Computed properties of Hf3ZrTi2N6 (P-1)

The starting structure is that of TiN (Fm-3m), with 1/2 of the Ti replaced by Hf and 1/6 of the Ti replaced by Zr in one ordered arrangement.

We optimised the atoms and lattice with plane-wave r2SCAN in our DFT code, keeping the symmetry. For comparison we relaxed it with PBEsol (our DFT code) and the machine-learned potential PET-OMat-S.

Computing times, on virtual CPUs of a shared Intel Xeon (Granite Rapids) server
Method | k-points | One run
r2SCAN (our DFT code) | 10×6×4 | 3.7 min on 2 CPUs
r2SCAN (VASP) | 10×6×4 | not given
PBEsol (our DFT code) | 10×6×4 | 3 min on 1 CPU
r2SCAN+SOC (our DFT code) | 10×6×4 | 7.2 min on 4 CPUs
PET-OMat-S | n/a | under 1 s on 1 CPU
One run is the wall time to compute the 12-atom cell from scratch, at fixed geometry with those k-points, plus any analysis of its bands, orbitals and charges, which differs between methods.

To within 0.02 Å, the relaxed crystal has the higher symmetry C2/m. In a test of crystals so near a higher symmetry, about one in twenty had stopped over 1 meV per atom short of its minimum. The density of states is a broadened average over interpolated bands, and can be 20% or more from the value at the Fermi level itself.

The crystal is triclinic (P-1). Its primitive cell in extended XYZ format, in Å:
12
Lattice="-3.1523 -0.0011 -0.0036 -0.0005 -5.4463 0.0009 1.5765 2.6897 7.7238" pbc="T T T"
N -1.575 -0.054 3.839
N -0.001 -2.704 3.882
N -0.001 -4.532 1.345
N -1.576 1.774 6.376
N -1.577 -1.827 1.329
N 0.001 -0.931 6.392
Ti -1.576 -1.822 5.105
Ti 0 -0.936 2.617
Zr -1.576 -0.001 -0.002
Hf 0.001 0.863 5.124
Hf 0 -2.723 0
Hf -1.577 -3.621 2.597

At 0 K, PBEsol finds no imaginary vibration at the zone centre.

Property | Method and value
Formation energy (eV/atom) | r2SCAN gives −1.890, PBEsol gives −1.873, PET-OMat-S gives −1.782
Volume per atom (Å³) | r2SCAN gives 11.05, PBEsol gives 10.83, PET-OMat-S gives 11.14
Bulk modulus (GPa) | PBEsol gives 276, PET-OMat-S gives 248
Density of states within 0.4 eV of E_F (states/eV per atom) | r2SCAN gives 0.36, PBEsol gives 0.36
Shear modulus (GPa) | PBEsol gives 172, PET-OMat-S gives 142
Debye temperature from elasticity (K) | PBEsol gives 609, PET-OMat-S gives 557

It has no band gap in r2SCAN, and the states at the Fermi level are mainly Ti d and Hf d.